Crystal record: K2InGaS4 (P1)

This crystal was built from KAlS2 (C2) by replacing Al by In, then making a 2 + 2 superlattice of In and Ga (001) planes (on the ordered crystal's own axes).

r2SCAN: meta-GGA DFT (VASP), gave the structure
HSE06: hybrid DFT (VASP), at the r2SCAN geometry
PBEsol: plane-wave DFT (VASP), relaxed for itself

Computing times, on virtual CPUs of a shared AMD EPYC server
Method | k-points | One run
r2SCAN (VASP) | 4×4×4 | not given
r2SCAN (GPAW) | 4×4×4 | 52 min on 8 CPUs
PBEsol (VASP) | 4×4×4 | not given
HSE06 (VASP) | 2×2×2 | not given
One run is the wall time to compute the 16-atom cell from scratch, at fixed geometry with those k-points, plus any analysis of its bands, orbitals and charges, which differs between methods.

The formation energy's elemental references include the S8 molecule.

The crystal is triclinic, P1 (No. 1), with a = 7.003 Å, b = 7.006 Å, c = 12.454 Å, α = 106.2°, β = 90.6°, γ = 117.5°. Its sites are Ga (0.619, 0.573, 0.0047), (0.550, 0.316, 0.7567); In (0.545, 0.097, 0.4967), (0.628, 0.867, 0.2472); S (0.611, 0.480, 0.6140), (0.709, 0.950, 0.0674), (0.858, 0.512, 0.8919), (0.885, 0.116, 0.4282), (0.309, 0.350, 0.8703), (0.307, 0.898, 0.3122), (0.450, 0.949, 0.6580), (0.603, 0.489, 0.1693); K (0.813, 0.967, 0.8259), (0.891, 0.606, 0.4009), (0.130, 0.474, 0.6750), (0.223, 0.988, 0.0815).

At 0 K, the machine-learned potential PET-OMat-S finds a vibration that is very soft or unstable.

Method | Band gap (eV) | Formation energy (eV/atom) | Volume per atom (Å³) | Harmonic-mean electron mass (m_e)
r2SCAN | 3.09 | −1.119 | 32.10 | 0.406
HSE06 | 3.65 | n/a | n/a | n/a
PBEsol | 2.53 | −0.935 | 31.62 | 0.385

In r2SCAN the gap is direct in this ordered cell; the valence edge is mainly S p; the conduction edge is mainly S s, In s and S p. The hybrid M08-HX in the program VASP has no result, as it failed a test of convergence.